Orthorhombic Sr2LaNi3O7 from first principles

The starting structure is that of Ba2LaCu3O7 (Pmmm), with Cu replaced by Ni, and Ba replaced by Sr.

VASP relaxed the atoms and the lattice in PBE+U, with PBE PAW potentials (O, Ni_pv, Sr_sv, La), a 520 eV cutoff, Gaussian smearing of 0.05 eV, U = 6.2 eV on Ni d and 6×6×2 k-points along the computed cell's own vectors. r2SCAN was run once at that geometry, with no U, from the same starting spins. The spins are collinear and spin–orbit coupling is left out, so no moment has an orbital part. An atom's moment is the part within a sphere round it, so the atoms' moments needn't add up to the cell's. In a test, such moments on V to Ni lay typically 0.2 to 0.4 μB from measured ordered moments. In a test, a search of spin orders like the one below ended with antiparallel spins for three in four known antiferromagnets, and with parallel ones for seven in eight ferromagnets.

Computing times, on virtual CPUs of a shared Intel Xeon server
Method | k-points | Work | Runs | Total CPU time
PBE+U (VASP) | 6×6×2 | 1 cell of 13 atoms, relaxed | 32 | 25 h
r2SCAN (VASP) | 6×6×2 | 1 cell of 13 atoms, fixed geometry | 1 | 6 h
A total includes any relaxation, mostly from another method's geometry, and further runs for band edges, spin states, other properties or references, whose cells and meshes can differ.

In a metal, r2SCAN tends to overstate moments. The PBE+U formation energy is against the pure elements, each relaxed by the same method but with no U on Ni. It includes the fitted corrections of Wang et al. (2021) that the Materials Project uses: −0.687 eV for each O and −2.541 eV for each Ni. In a test on known compounds, such values lay typically 0.05 eV per atom from measured enthalpies, and over 0.18 in one case of ten. It doesn't show whether the crystal is stable against other compounds.

Net spin moment of the 13-atom cell: PBE+U gives 5.00 μB, r2SCAN gives 4.33 μB
Formation energy: PBE+U gives −2.222 eV/atom
Volume: PBE+U gives 13.64 Å³ per atom

In PBE+U the state given has parallel spins, and no gap or one of under 0.1 eV. Its spins started with sizes of 3 μB on Ni. The crystal was first relaxed from a start with parallel spins, and two other patterns of signs were then tried at that geometry. The first state was taken further. The nearest other had antiparallel spins that cancel, and lay 145 meV per atom of Ni above it. An order that wasn't tried may lie lower. While the symmetry was kept, the lowest of these states had partly filled d levels and no gap. So it was relaxed again with no symmetry, which lets the d orbitals fill otherwise. That lowered it by 40 meV per atom, and gave the structure and values here. The orders weren't compared again. Any distortions of under 0.02 Å were then averaged out. The crystal started in the space group Pmmm and ended in Pmm2. That change may belong to this one state at 0 K, and need not be seen in a sample. r2SCAN reached another spin state than PBE+U did.

The crystal is orthorhombic (Pmm2). Its 13-atom cell in JSON:
{"lattice_angstrom": [[3.8827, 0.0, 0.0], [0.0, 3.9572, 0.0], [0.0, 0.0, 11.5389]], "species": ["O", "O", "O", "O", "O", "O", "O", "Ni", "Ni", "Ni", "Sr", "Sr", "La"], "fractional": [[0.447, 0.4976, 0.8397], [0.648, 0.9976, 0.9988], [0.4931, 0.9976, 0.3613], [0.9882, 0.4976, 0.6345], [0.447, 0.4976, 0.1579], [0.4931, 0.9976, 0.6363], [0.9882, 0.4976, 0.3631], [0.4899, 0.4976, 0.33], [0.4899, 0.4976, 0.6677], [0.5375, 0.4976, 0.9988], [0.9973, 0.9976, 0.1831], [0.9973, 0.9976, 0.8145], [0.9919, 0.9976, 0.4988]]}

Spin moments in μB, in the same order of atoms:
PBE+U: 0.02 −0.05 −0.02 −0.02 0.02 −0.02 −0.02 1.67 1.67 1.60 0.00 0.00 0.01
r2SCAN: 0.11 −0.05 0.05 0.05 0.11 0.05 0.05 1.46 1.46 0.91 0.00 0.00 0.00